Relaxed structures: Cd3Se2Te

Films of Cd3Se2Te with (010) faces were cut to different thicknesses. Each has the bulk's composition, and bare surfaces. Indices refer to the conventional cell of the ordered crystal (Fdd2). On the cubic axes of the simpler crystal in which Se and Te aren't told apart, (010) is of the type {110}. The in-plane lattice was held at the bulk's, and all atoms relaxed.

Cd3Se2Te (Fdd2), relaxed in HSE06:
{"group": "Fdd2", "cell": {"a": 8.888, "b": 26.658, "c": 12.553}, "sites": [["Cd", "16b", 0.0004, 0.2552, 0.5003], ["Cd", "16b", 0.0102, 0.0823, 0.9908], ["Cd", "16b", 0.0109, 0.4197, 0.9944], ["Se", "8a", 0, 0, 0.3692], ["Se", "8a", 0, 0, 0.8693], ["Se", "16b", 0.0008, 0.3347, 0.3705], ["Te", "16b", 0.0005, 0.1687, 0.3706]]}

The (010) surface of Cd3Se2Te (Fdd2), 6.6 Å film, relaxed in HSE06:
12
Lattice="7.6903 -0.0002 0 -2.5541 7.2537 0 0 0 17.4737" pbc="T T F"
Te 0.046 2.69 6.231
Se 2.656 6.287 6.486
Cd 7.541 0.042 6.988
Cd 2.479 3.754 6.988
Se 4.053 2.575 8.737
Cd -1.071 3.481 8.733
Se -1.069 6.202 8.737
Cd 1.498 7.107 8.741
Cd 7.601 0.127 10.485
Cd 2.419 3.669 10.485
Se 0.088 2.66 10.988
Te 2.614 6.317 11.243

The (010) surface of Cd3Se2Te (Fdd2), 6.6 Å film, relaxed in PBEsol:
12
Lattice="7.6099 0 0 -2.5272 7.178 0 0 0 17.4737" pbc="T T F"
Te 0.039 2.667 6.249
Se 2.618 6.229 6.476
Cd 7.448 0.048 7.045
Cd 2.442 3.725 7.045
Se 4.031 2.535 8.737
Cd -1.038 3.429 8.739
Se -1.038 6.124 8.737
Cd 1.503 7.018 8.735
Cd 7.511 0.136 10.429
Cd 2.38 3.637 10.429
Se 0.077 2.64 10.998
Te 2.58 6.256 11.225

The (010) surface of Cd3Se2Te (Fdd2), 6.6 Å film, relaxed in r2SCAN:
12
Lattice="7.6803 -0.0017 0 -2.5522 7.2439 0 0 0 17.4737" pbc="T T F"
Te 0.044 2.687 6.216
Se 2.648 6.28 6.49
Cd 7.525 0.049 7.014
Cd 2.465 3.751 7.014
Se 4.057 2.564 8.737
Cd -1.059 3.468 8.721
Se -1.059 6.187 8.737
Cd 1.505 7.089 8.752
Cd 7.581 0.128 10.46
Cd 2.409 3.672 10.46
Se 0.084 2.659 10.984
Te 2.608 6.309 11.258

The (010) surface of Cd3Se2Te (Fdd2), 13.2 Å film, relaxed in HSE06:
24
Lattice="7.6903 -0.0002 0 -2.5541 7.2537 0 0 0 24.0665" pbc="T T F"
Te 0.018 2.724 6.238
Se 2.618 6.299 6.344
Cd 7.429 0.096 7.044
Cd 2.403 3.832 7.105
Cd 1.349 7.212 8.462
Cd -1.174 3.555 8.645
Se -1.142 6.253 8.717
Se 3.985 2.623 8.795
Te 2.674 6.265 10.827
Se 0.124 2.645 10.856
Cd -2.364 7.23 10.893
Cd 2.689 3.434 11.018
Cd -1.156 3.434 13.048
Se 3.969 2.645 13.21
Te -1.171 6.265 13.239
Cd 1.481 7.23 13.173
Se 0.14 2.623 15.271
Se 2.703 6.253 15.35
Cd 2.671 3.555 15.422
Cd -2.496 7.212 15.605
Cd 3.583 0.096 17.022
Cd 6.248 3.832 16.961
Se -1.227 6.299 17.723
Te 3.863 2.724 17.829

The (010) surface of Cd3Se2Te (Fdd2), 13.2 Å film, relaxed in PBEsol:
24
Lattice="7.6099 0 0 -2.5272 7.178 0 0 0 24.0665" pbc="T T F"
Te 0.015 2.699 6.287
Se 2.586 6.235 6.374
Cd 7.332 0.106 7.14
Cd 2.364 3.805 7.201
Cd 1.343 7.131 8.488
Cd -1.155 3.513 8.678
Se 3.953 2.587 8.843
Se -1.12 6.181 8.762
Te 2.648 6.197 10.831
Se 0.125 2.617 10.864
Cd -2.336 7.154 10.91
Cd 2.661 3.396 11.034
Cd -1.144 3.396 13.033
Se 3.93 2.617 13.202
Te -1.157 6.197 13.236
Cd 1.469 7.154 13.156
Se 0.148 2.587 15.224
Se 2.685 6.181 15.304
Cd 2.65 3.513 15.389
Cd -2.462 7.131 15.578
Cd 3.527 0.106 16.926
Cd 6.169 3.805 16.865
Se -1.219 6.235 17.692
Te 3.82 2.699 17.779

The (010) surface of Cd3Se2Te (Fdd2), 13.2 Å film, relaxed in r2SCAN:
24
Lattice="7.6803 -0.0017 0 -2.5522 7.2439 0 0 0 24.0665" pbc="T T F"
Te 0.017 2.722 6.237
Se 2.611 6.29 6.341
Cd 7.404 0.104 7.081
Cd 2.386 3.836 7.145
Cd 1.347 7.201 8.458
Cd -1.169 3.547 8.645
Se -1.137 6.24 8.725
Se 3.984 2.615 8.81
Te 2.673 6.252 10.821
Se 0.127 2.639 10.85
Cd -2.355 7.218 10.899
Cd 2.688 3.424 11.028
Cd -1.152 3.424 13.038
Se 3.968 2.638 13.216
Te -1.167 6.253 13.245
Cd 1.485 7.217 13.167
Se 0.144 2.616 15.257
Se 2.703 6.239 15.341
Cd 2.671 3.547 15.422
Cd -2.493 7.202 15.608
Cd 6.226 3.835 16.921
Cd 3.563 0.105 16.985
Se -1.229 6.291 17.726
Te 3.857 2.721 17.83

The (010) surface of Cd3Se2Te (Fdd2), 19.8 Å film, relaxed in HSE06:
36
Lattice="7.6903 -0.0002 0 -2.5541 7.2537 0 0 0 30.6593" pbc="T T F"
Te -0.018 2.745 6.218
Se 2.591 6.322 6.301
Cd 7.404 0.109 7.003
Cd 2.379 3.852 7.046
Cd 1.329 7.225 8.43
Cd -1.19 3.568 8.641
Se 3.962 2.639 8.729
Se -1.165 6.269 8.675
Cd 0.159 0 10.837
Te 2.645 6.289 10.802
Se 0.09 2.667 10.864
Cd 2.655 3.457 10.927
Se 3.957 2.654 13.103
Cd -1.171 3.443 13.101
Te -1.174 6.27 13.165
Cd 1.463 7.25 13.175
Cd 2.609 3.599 15.206
Se 0.103 2.65 15.33
Se 2.678 6.272 15.33
Cd -2.515 7.224 15.453
Te 3.955 2.652 17.494
Cd 1.351 7.093 17.484
Cd -1.068 3.588 17.558
Se -1.176 6.267 17.556
Cd -2.365 7.228 19.732
Se 0.083 2.657 19.796
Cd 2.621 3.476 19.822
Te 2.651 6.297 19.857
Se -1.16 6.267 21.93
Se 3.958 2.644 21.985
Cd -1.193 3.564 22.019
Cd 1.331 7.228 22.229
Cd 7.415 0.103 23.613
Cd 2.37 3.86 23.656
Te -0.027 2.732 24.441
Se 2.601 6.337 24.358

The (010) surface of Cd3Se2Te (Fdd2), 19.8 Å film, relaxed in PBEsol:
36
Lattice="7.6099 0 0 -2.5272 7.178 0 0 0 30.6593" pbc="T T F"
Te -0.023 2.721 6.305
Se 2.557 6.259 6.366
Cd 7.307 0.119 7.133
Cd 2.339 3.826 7.176
Cd 1.324 7.143 8.493
Cd -1.17 3.525 8.714
Se 3.931 2.603 8.809
Se -1.142 6.196 8.751
Te 2.618 6.222 10.843
Se 0.089 2.638 10.913
Cd -2.366 7.177 10.884
Cd 2.626 3.419 10.974
Se 3.917 2.626 13.127
Cd -1.16 3.406 13.125
Te -1.16 6.203 13.191
Cd 1.45 7.174 13.195
Cd 2.58 3.562 15.205
Se 0.101 2.622 15.33
Se 2.651 6.205 15.33
Cd -2.489 7.15 15.455
Te 3.915 2.623 17.468
Cd -1.056 3.552 17.534
Se -1.162 6.2 17.533
Cd 1.339 7.017 17.464
Se 0.082 2.629 19.747
Cd -2.339 7.154 19.685
Cd 2.596 3.437 19.775
Te 2.625 6.231 19.816
Se 3.928 2.609 21.908
Cd -1.172 3.522 21.945
Se -1.136 6.194 21.851
Cd 1.326 7.146 22.166
Cd 7.32 0.112 23.484
Cd 2.328 3.835 23.526
Se 2.569 6.276 24.293
Te -0.033 2.707 24.354

The (010) surface of Cd3Se2Te (Fdd2), 19.8 Å film, relaxed in r2SCAN:
36
Lattice="7.6803 -0.0017 0 -2.5522 7.2439 0 0 0 30.6593" pbc="T T F"
Te -0.022 2.744 6.225
Se 2.582 6.315 6.302
Cd 7.378 0.118 7.044
Cd 2.361 3.858 7.087
Cd 1.327 7.214 8.432
Se 3.961 2.632 8.743
Cd -1.185 3.56 8.65
Se -1.16 6.257 8.687
Te 2.642 6.278 10.803
Cd -2.387 7.242 10.846
Se 0.09 2.661 10.869
Cd 2.651 3.448 10.935
Se 3.954 2.649 13.105
Cd -1.168 3.434 13.104
Te -1.171 6.259 13.175
Cd 1.465 7.239 13.177
Cd 2.604 3.594 15.2
Se 0.103 2.645 15.33
Se 2.676 6.26 15.33
Cd -2.513 7.215 15.459
Te 3.952 2.645 17.485
Cd 1.351 7.078 17.482
Cd -1.063 3.583 17.556
Se -1.173 6.256 17.554
Cd -2.36 7.219 19.725
Se 0.084 2.652 19.79
Cd 2.621 3.466 19.813
Te 2.648 6.286 19.856
Se -1.155 6.255 21.916
Se 3.958 2.636 21.972
Cd -1.188 3.557 22.009
Cd 1.329 7.216 22.227
Cd 7.39 0.111 23.572
Cd 2.351 3.866 23.615
Te -0.032 2.731 24.435
Se 2.593 6.331 24.358
